Tetragonal Na3TaS4 from first principles

The starting structure is a calculated one from the Alexandria database (agm003557185).

The geometry is from HSE06 (our DFT code, 420 eV cutoff) under symmetry constraints. Single-point runs followed with the hybrid HISS (our DFT code). Values from r2SCAN (our DFT code) and the machine-learned potential SevenNet-0 follow a separate relaxation.

Computing times, on virtual CPUs of a shared Intel Xeon server
Method | k-points | One run
HSE06 (our DFT code) | 4×4×4 | 1.9 min on 2 CPUs
HSE06 (VASP) | 3×3×3 | not given
r2SCAN (our DFT code) | 5×5×5 | 78 s on 1 CPU
r2SCAN+SOC (our DFT code) | 5×5×5 | 2.3 min on 1 CPU
HISS (our DFT code) | 3×3×3 | 2.2 min on 1 CPU
SevenNet-0 | n/a | under 1 s on 1 CPU
One run is the wall time to compute the 8-atom cell from scratch, at fixed geometry with those k-points, plus any analysis of its bands, orbitals and charges, which differs between methods. Semilocal runs correct the energies, forces and stresses of HSE06 (our DFT code), HSE06 (VASP) and HISS (our DFT code) for a coarse k-mesh, and a single run's time leaves them out.

The formation energy's elemental references include the S8 molecule. HISS is a doubly range-separated hybrid on PBE, with exact exchange only at middle range.

The crystal is tetragonal (I-42m). Its primitive cell in POSCAR format:
Na3TaS4
1.0
-3.0983 3.0983 5.9241
3.0983 -3.0983 5.9241
3.0983 3.0983 -5.9241
Na S Ta
3 4 1
Direct
0 0 0
0.25 0.75 0.5
0.75 0.25 0.5
0.1773 0.6029 0
0.3971 0.3971 0.5744
0.6029 0.1773 0
0.8227 0.8227 0.4256
0.5 0.5 0

Na has 4 S at 2.77 to 2.83 Å; Ta has 4 S at 2.27 Å.

At 0 K, PBEsol in our DFT code finds no imaginary vibration at the zone centre, though SevenNet-0 finds it unstable, with imaginary vibration in a supercell of 64 atoms (down to 33i cm⁻¹).

Property | Method and value
Band gap (eV) | HSE06 gives 3.77, r2SCAN gives 3.14, HISS gives 4.21
Formation energy (eV/atom) | HSE06 gives −1.243, r2SCAN gives −1.330, SevenNet-0 gives −1.131
Volume per atom (Å³) | HSE06 gives 28.43, r2SCAN gives 28.10, SevenNet-0 gives 28.83
Bulk modulus (GPa) | SevenNet-0 gives 22
Harmonic-mean electron mass (m_e) | r2SCAN gives 1.133, HISS gives 1.012
Harmonic-mean hole mass (m_e) | r2SCAN gives 3.63
Shear modulus (GPa) | SevenNet-0 gives 5
Debye temperature from elasticity (K) | SevenNet-0 gives 153

In HSE06 the gap is indirect.